Trigonal Ba2H2O2BrCl from first principles

This crystal was built from SrHOBr (P63mc) by replacing Sr by Ba, then making a 1 + 1 superlattice of Br and Cl (0001) planes (on the ordered crystal's own axes).

We optimised the atoms and lattice with plane-wave HSE06 in VASP, keeping the symmetry. For comparison we relaxed it with r2SCAN (VASP) and the machine-learned potential MACE-MPA-0.

Computing times, on virtual CPUs of a shared Intel Xeon server
Method | k-points | One run
HSE06 (VASP) | 5×5×2 | not given
r2SCAN (VASP) | 6×6×2 | not given
r2SCAN+D3(BJ) (GPAW) | 6×6×2 | 3.8 min on 2 CPUs
r2SCAN50 (VASP) | 4×4×1 | not given
HSE06+BSE (VASP) | 6×6×2 | not given
MACE-MPA-0 | n/a | under 1 s on 1 CPU
One run is the wall time to compute the 8-atom cell from scratch, at fixed geometry with those k-points, plus any analysis of its bands, orbitals and charges, which differs between methods. Semilocal runs correct the energies, forces and stresses of HSE06 (VASP) for a coarse k-mesh, and a single run's time leaves them out. The time of a method with +BSE in its name includes its semilocal bands and screening, but not the run whose gap it borrows.

The formation energy's elemental references include the Br2 molecule. The HSE06 k-mesh is coarse, which can put its gap about 0.05 eV off.

The crystal is trigonal (P3m1). Its primitive cell in POSCAR format:
Ba2H2O2BrCl
1.0
4.4585 0 0
-2.2293 3.8612 0
0 0 10.6548
H O Cl Br Ba
2 2 1 1 2
Direct
0 0 0.1609
0 0 0.6443
0 0 0.0702
0 0 0.5535
0.6667 0.3333 0.3089
0.3333 0.6667 0.8069
0.6667 0.3333 0.0078
0.3333 0.6667 0.491

At 0 K, PBEsol in the program VASP finds a vibration that is very soft or unstable, though optPBE-vdW in the program VASP finds no imaginary vibration at the zone centre.

Property | Method and value
Band gap (eV) | HSE06 gives 5.88, r2SCAN gives 5.11
Formation energy (eV/atom) | HSE06 gives −2.207, r2SCAN gives −2.299, MACE-MPA-0 gives −2.217
Volume per atom (Å³) | HSE06 gives 22.93, r2SCAN gives 22.82, MACE-MPA-0 gives 23.89
Bulk modulus (GPa) | MACE-MPA-0 gives 29
Harmonic-mean electron mass (m_e) | HSE06 gives 0.403, r2SCAN gives 0.416
Harmonic-mean hole mass (m_e) | HSE06 gives 1.95

r2SCAN50 typically makes a semiconductor's gap 2.2 eV too wide. The hybrid r2SCAN50 in the program VASP disagrees on the band gap, giving 8.55 eV. Excitons were added by the Bethe-Salpeter equation (HSE06+BSE, in VASP), on PBEsol bands moved rigidly to the gap of HSE06. The equation's k-mesh and limited bands can put its refractive index 5% off, or 10% near the absorption edge. HSE06's gap is often 1 to 3 eV too narrow in a wide-gap crystal, and about 1 eV in a thin film, which puts the excitons too low by as much, and an index up to 15% too high. In HSE06+BSE, the mean refractive index at 589 nm is 1.85.